Relaxed structures: HfPdGa

In HfPdGa, every Pd atom was replaced by Ag or Pt. Each began in the structure of HfPdGa, and the atoms and the lattice relaxed within its symmetry.

HfPdGa (P-6m2), relaxed in r2SCAN (our DFT code):
{"group": "P-6m2", "cell": {"a": 4.41, "c": 3.005}, "sites": [["Ga", "1f", "2/3", "1/3", 0.5], ["Hf", "1a", 0, 0, 0], ["Pd", "1d", "1/3", "2/3", 0.5]]}

HfPdGa (P-6m2), relaxed in PBEsol+SOC (our DFT code):
{"group": "P-6m2", "cell": {"a": 4.387, "c": 2.969}, "sites": [["Ga", "1f", "2/3", "1/3", 0.5], ["Hf", "1a", 0, 0, 0], ["Pd", "1d", "1/3", "2/3", 0.5]]}

HfPdGa (P-6m2), relaxed in mBEEF (VASP):
{"group": "P-6m2", "cell": {"a": 4.399, "c": 2.963}, "sites": [["Ga", "1f", "2/3", "1/3", 0.5], ["Hf", "1a", 0, 0, 0], ["Pd", "1d", "1/3", "2/3", 0.5]]}

HfPdGa (P-6m2), relaxed in HSE06 (our DFT code):
{"group": "P-6m2", "cell": {"a": 4.386, "c": 3.082}, "sites": [["Ga", "1f", "2/3", "1/3", 0.5], ["Hf", "1a", 0, 0, 0], ["Pd", "1d", "1/3", "2/3", 0.5]]}

HfAgGa (P-6m2), relaxed in MS2 (GPAW):
{"group": "P-6m2", "cell": {"a": 4.444, "c": 3.066}, "sites": [["Ag", "1d", "1/3", "2/3", 0.5], ["Ga", "1f", "2/3", "1/3", 0.5], ["Hf", "1a", 0, 0, 0]]}

HfPtGa (P-6m2), unstable to distortion according to a learned potential, relaxed in r2SCAN (our DFT code):
{"group": "P-6m2", "cell": {"a": 4.401, "c": 3.013}, "sites": [["Ga", "1f", "2/3", "1/3", 0.5], ["Hf", "1a", 0, 0, 0], ["Pt", "1d", "1/3", "2/3", 0.5]]}

HfPtGa (P-6m2), unstable to distortion according to a learned potential, relaxed in PBEsol+SOC (our DFT code):
{"group": "P-6m2", "cell": {"a": 4.39, "c": 2.957}, "sites": [["Ga", "1f", "2/3", "1/3", 0.5], ["Hf", "1a", 0, 0, 0], ["Pt", "1d", "1/3", "2/3", 0.5]]}

HfPtGa (P-6m2), unstable to distortion according to a learned potential, relaxed in mBEEF (VASP):
{"group": "P-6m2", "cell": {"a": 4.382, "c": 2.955}, "sites": [["Ga", "1f", "2/3", "1/3", 0.5], ["Hf", "1a", 0, 0, 0], ["Pt", "1d", "1/3", "2/3", 0.5]]}

HfPtGa (P-6m2), unstable to distortion according to a learned potential, relaxed in MS2 (GPAW):
{"group": "P-6m2", "cell": {"a": 4.401, "c": 2.948}, "sites": [["Ga", "1f", "2/3", "1/3", 0.5], ["Hf", "1a", 0, 0, 0], ["Pt", "1d", "1/3", "2/3", 0.5]]}

HfPtGa (P-6m2), unstable to distortion according to a learned potential, relaxed in HSE06 (our DFT code):
{"group": "P-6m2", "cell": {"a": 4.377, "c": 3.083}, "sites": [["Ga", "1f", "2/3", "1/3", 0.5], ["Hf", "1a", 0, 0, 0], ["Pt", "1d", "1/3", "2/3", 0.5]]}

HfAgGa (P-6m2), held on the lattice of HfPdGa, relaxed in r2SCAN (our DFT code):
{"group": "P-6m2", "cell": {"a": 4.41, "c": 3.004}, "sites": [["Ag", "1d", "1/3", "2/3", 0.5], ["Ga", "1f", "2/3", "1/3", 0.5], ["Hf", "1a", 0, 0, 0]]}

HfAgGa (P-6m2), held on the lattice of HfPdGa, relaxed in PBEsol (VASP):
{"group": "P-6m2", "cell": {"a": 4.387, "c": 2.962}, "sites": [["Ag", "1d", "1/3", "2/3", 0.5], ["Ga", "1f", "2/3", "1/3", 0.5], ["Hf", "1a", 0, 0, 0]]}

HfAgGa (P-6m2), held on the lattice of HfPdGa, relaxed in mBEEF (VASP):
{"group": "P-6m2", "cell": {"a": 4.4, "c": 2.962}, "sites": [["Ag", "1d", "1/3", "2/3", 0.5], ["Ga", "1f", "2/3", "1/3", 0.5], ["Hf", "1a", 0, 0, 0]]}

HfAgGa (P-6m2), held on the lattice of HfPdGa, relaxed in MS2 (GPAW):
{"group": "P-6m2", "cell": {"a": 4.398, "c": 2.962}, "sites": [["Ag", "1d", "1/3", "2/3", 0.5], ["Ga", "1f", "2/3", "1/3", 0.5], ["Hf", "1a", 0, 0, 0]]}

HfAgGa (P-6m2), held on the lattice of HfPdGa, relaxed in HSE06 (our DFT code):
{"group": "P-6m2", "cell": {"a": 4.385, "c": 3.082}, "sites": [["Ag", "1d", "1/3", "2/3", 0.5], ["Ga", "1f", "2/3", "1/3", 0.5], ["Hf", "1a", 0, 0, 0]]}
